Relaxed structures: TaMo3N4

In TaMo3N4, one Ta atom in 4 was replaced by Ti, Nb or Bi. All runs used one cell of 32 atoms, in which the atoms and the lattice relaxed.

Ti substituting for Ta in TaMo3N4 (P-6m2), 1 in 4, relaxed in PBEsol (VASP):
{"group": "P-6m2", "cell": {"a": 5.698, "c": 11.33}, "sites": [["Mo", "1b", 0, 0, 0.5], ["Mo", "2g", 0, 0, 0.2483], ["Mo", "3k", 0.5005, 0.001, 0.5], ["Mo", "6n", 0.0063, 0.5031, 0.2509], ["N", "2h", "1/3", "2/3", 0.3811], ["N", "2i", "2/3", "1/3", 0.1258], ["N", "6n", 0.1654, 0.3308, 0.1243], ["N", "6n", 0.3336, 0.1668, 0.3801], ["Ta", "3j", 0.0003, 0.5002, 0], ["Ti", "1a", 0, 0, 0]]}

Nb substituting for Ta in TaMo3N4 (P-6m2), 1 in 4, relaxed in PBEsol (VASP):
{"group": "P-6m2", "cell": {"a": 5.718, "c": 11.341}, "sites": [["Mo", "1b", 0, 0, 0.5], ["Mo", "2g", 0, 0, 0.2509], ["Mo", "3k", 0.5005, 0.0009, 0.5], ["Mo", "6n", 0.0093, 0.5047, 0.2519], ["N", "2h", "1/3", "2/3", 0.382], ["N", "2i", "2/3", "1/3", 0.1266], ["N", "6n", 0.1676, 0.3352, 0.1247], ["N", "6n", 0.3336, 0.1668, 0.3796], ["Nb", "1a", 0, 0, 0], ["Ta", "3j", 0.5002, 0.0005, 0]]}

Bi substituting for Ta in TaMo3N4 (P-6m2), 1 in 4, relaxed in PBEsol (VASP):
{"group": "P-6m2", "cell": {"a": 5.765, "c": 11.465}, "sites": [["Bi", "1a", 0, 0, 0], ["Mo", "1b", 0, 0, 0.5], ["Mo", "2g", 0, 0, 0.2554], ["Mo", "3k", 0.0009, 0.5004, 0.5], ["Mo", "6n", 0.5088, 0.0177, 0.2549], ["N", "2h", "1/3", "2/3", 0.3778], ["N", "2i", "2/3", "1/3", 0.1208], ["N", "6n", 0.1765, 0.3529, 0.142], ["N", "6n", 0.3339, 0.167, 0.3844], ["Ta", "3j", 0.0042, 0.5021, 0]]}
